Relaxed structures: HfZrTiN3

In HfZrTiN3, one Zr atom in 4 was replaced by V, Ta or W. All runs used one cell of 24 atoms, in which the atoms and the lattice relaxed.

V substituting for Zr in HfZrTiN3 (P3m1), 1 in 4, spin-polarized, relaxed in PBEsol (VASP):
{"group": "P3m1", "cell": {"a": 6.23, "c": 7.582}, "sites": [["Hf", "1b", "1/3", "2/3", 0.1571], ["Hf", "3d", 0.3315, 0.1658, 0.1617], ["N", "1a", 0, 0, 0.9926], ["N", "1b", "1/3", "2/3", 0.6832], ["N", "1c", "2/3", "1/3", 0.3277], ["N", "3d", 0, 0.5, 0.9913], ["N", "3d", 0.1647, 0.3293, 0.3314], ["N", "3d", 0.3238, 0.1619, 0.6771], ["Ti", "1c", "2/3", "1/3", 0.8372], ["Ti", "3d", 0.1626, 0.3252, 0.8279], ["V", "1a", 0, 0, 0.5048], ["Zr", "3d", 0.5004, 0.0008, 0.5098]]}

Ta substituting for Zr in HfZrTiN3 (P3m1), 1 in 4, relaxed in PBEsol (VASP):
{"group": "P3m1", "cell": {"a": 6.248, "c": 7.616}, "sites": [["Hf", "1b", "1/3", "2/3", 0.1598], ["Hf", "3d", 0.3328, 0.1664, 0.1591], ["N", "1a", 0, 0, 0.9921], ["N", "1b", "1/3", "2/3", 0.683], ["N", "1c", "2/3", "1/3", 0.3267], ["N", "3d", 0.0005, 0.5002, 0.9914], ["N", "3d", 0.1644, 0.3288, 0.3302], ["N", "3d", 0.3265, 0.1633, 0.6794], ["Ta", "1a", 0, 0, 0.507], ["Ti", "1c", "2/3", "1/3", 0.8326], ["Ti", "3d", 0.165, 0.33, 0.8309], ["Zr", "3d", 0.5001, 0.0002, 0.5086]]}

W substituting for Zr in HfZrTiN3 (P3m1), 1 in 4, relaxed in PBEsol (VASP):
{"group": "P3m1", "cell": {"a": 6.233, "c": 7.616}, "sites": [["Hf", "1b", "1/3", "2/3", 0.1575], ["Hf", "3d", 0.332, 0.166, 0.161], ["N", "1a", 0, 0, 0.9927], ["N", "1b", "1/3", "2/3", 0.6828], ["N", "1c", "2/3", "1/3", 0.3274], ["N", "3d", 0.0005, 0.5002, 0.9914], ["N", "3d", 0.1663, 0.3326, 0.3293], ["N", "3d", 0.3273, 0.1637, 0.68], ["Ti", "1c", "2/3", "1/3", 0.8377], ["Ti", "3d", 0.1634, 0.3268, 0.8283], ["W", "1a", 0, 0, 0.5032], ["Zr", "3d", 0.5003, 0.0007, 0.5095]]}
